Computed properties of In6AlAsSb6 (Imm2)

In6AlAsSb6 was modelled from Ga6AlAsSb6 (Imm2; itself made from GaSb by substitution) by replacing Ga by In.

How was it computed?
We optimised the atoms and lattice with plane-wave r2SCAN in our DFT code, keeping the symmetry. We then ran the hybrid HSE06 (VASP) on the result. For comparison we relaxed it with PBEsol (our DFT code).

Computing times, on virtual CPUs of a shared AMD EPYC server
Method | k-points | One run
r2SCAN (our DFT code) | 5×5×5 | 1.7 min on 2 CPUs
PBEsol (our DFT code) | 5×5×5 | 2.4 min on 1 CPU
HLE17 (VASP) | 5×5×5 | not given
HSE06 (VASP) | 3×3×3 | not given
HISS (our DFT code) | 4×4×4 | 1.9 min on 8 CPUs
One run is the wall time to compute the 14-atom cell from scratch, at fixed geometry with those k-points, plus any analysis of its bands, orbitals and charges, which differs between methods. Semilocal runs correct the energies, forces and stresses of HISS (our DFT code) for a coarse k-mesh, and a single run's time leaves them out.

Spin-orbit coupling is left out of the properties listed below, though the crystal holds Sb.

Where are the atoms?
The crystal is orthorhombic (Imm2). Its primitive cell in extended XYZ format, in Å:
14
Lattice="4.5512 0 0 0 0 6.399 -2.2756 -15.9814 3.1995" pbc="T T T"
Al 0 0 6.253
In 0 -9.18 6.416
In 2.276 -11.517 3.226
In 0 -13.937 6.443
In 2.276 -2.045 3.244
In 0 -4.465 6.426
In 2.276 -6.801 3.217
As 2.276 0 4.974
Sb 2.276 -9.158 4.776
Sb 0 -11.54 7.968
Sb 2.276 -13.907 4.75
Sb 0 -2.074 1.551
Sb 2.276 -4.441 4.769
Sb 0 -6.824 1.576

What does the calculation predict?
Property | r2SCAN | HSE06 | PBEsol
Band gap (eV) | 0.08 | 0.33 | 0.00
Formation energy (eV/atom) | −0.255 | n/a | −0.086
Volume per atom (Å³) | 33.24 | n/a | 32.75
Bulk modulus (GPa) | n/a | n/a | 45

The r2SCAN gap is so narrow that the bands may be crossed or inverted. The hybrid HISS in our DFT code disagrees on the band gap, giving 0.72 eV. mBJ in the program VASP has no result, as it failed a test of convergence.

What is known of its stability?
At 0 K, r2SCAN finds no imaginary vibration at the zone centre.